Crystal record: MoCu2Co (Cmcm)

MoCu2Co was derived from MoRh2Co (Cmcm) by replacing Rh by Cu.

PBEsol: plane-wave DFT (VASP), gave the structure
MACE-MPA-0: machine-learned potential, relaxed for itself

Computing times, on virtual CPUs of a shared Intel Xeon server
Method | k-points | One run
PBEsol (VASP) | 8×8×9 | 1.8 min on 4 CPUs
MACE-MPA-0 | n/a | under 1 s on 1 CPU
One run is the wall time to compute the 8-atom cell from scratch, at fixed geometry with those k-points, plus any analysis of its bands, orbitals and charges, which differs between methods.

The properties listed below are for a state with no moment on Co. Optical values are for the mean permittivity over polarisations, from direct transitions, broadened by 0.1 eV or more, and lack excitons, local fields and phonons. They have a k-mesh of their own (12×12×14), which can leave them a few per cent off. Free electrons have Gaussian fillings of 0.2 eV here, and an assumed damping of 0.1 eV. In tests on known metals, the reflectance of orange or red light was typically 5 points off, but up to 30 in coloured ones such as copper and gold. In tests on known crystals, the index and extinction at 193 nm were typically 0.1 off, and at times 0.6. The density of states is a broadened average over interpolated bands, and can be 20% or more from the value at the Fermi level itself.

Property | PBEsol | MACE-MPA-0
Formation energy (eV/atom) | 0.221 | 0.185
Volume per atom (Å³) | 12.04 | 12.53
Reflectance at 589 nm (%) | 60.5 | n/a
Refractive index at 589 nm | 3.90 | n/a
Extinction coefficient at 193 nm | 1.99 | n/a
Bulk modulus (GPa) | n/a | 193
Density of states at E_F (states/eV per atom) | 1.05 | n/a

It has no band gap in PBEsol, and the states at the Fermi level are mainly Co d and Mo d.

At 0 K, MACE-MPA-0 finds no imaginary vibration in a supercell of 64 atoms. In PBEsol it is unstable against its elements.

The crystal is orthorhombic (Cmcm). Its primitive cell in POSCAR format:
MoCu2Co
1.0
2.4057 -4.7828 0
2.4057 4.7828 0
0 0 4.1856
Co Mo Cu
2 2 4
Direct
0.323 0.677 0.25
0.677 0.323 0.75
0.8107 0.1893 0.25
0.1893 0.8107 0.75
0.8143 0.6839 0.25
0.1857 0.3161 0.75
0.6839 0.8143 0.75
0.3161 0.1857 0.25